Relaxed structures: InAs

The amount of Mg in InAs was varied, by putting it in place of one In atom in cells of 32, 16 and 8 atoms. In each cell the atoms and the lattice relaxed.

Mg substituting for In in InAs (F-43m), 6.25% Mg, relaxed in PBE (GPAW):
{"group": "I-43m", "cell": {"a": 12.324}, "sites": [["As", "8c", 0.1229, 0.1229, 0.8771], ["As", "24g", 0.1247, 0.1247, 0.3741], ["In", "6b", 0, 0, 0.5], ["In", "24g", 0.0029, 0.2491, 0.7509], ["Mg", "2a", 0, 0, 0]]}

Mg substituting for In in InAs (F-43m), 12.5% Mg, relaxed in PBE (GPAW):
{"group": "F-43m", "cell": {"a": 12.299}, "sites": [["As", "16e", 0.1225, 0.1225, 0.1225], ["As", "16e", 0.1257, 0.1257, 0.6257], ["In", "4b", 0, 0, 0.5], ["In", "24g", 0.0044, 0.25, 0.25], ["Mg", "4a", 0, 0, 0]]}

Mg substituting for In in InAs (F-43m), 25% Mg, spin-polarized, relaxed in PBE (GPAW):
{"group": "P-43m", "cell": {"a": 6.135}, "sites": [["As", "4e", 0.2471, 0.2471, 0.7529], ["In", "3c", 0, 0.5, 0.5], ["Mg", "1a", 0, 0, 0]]}
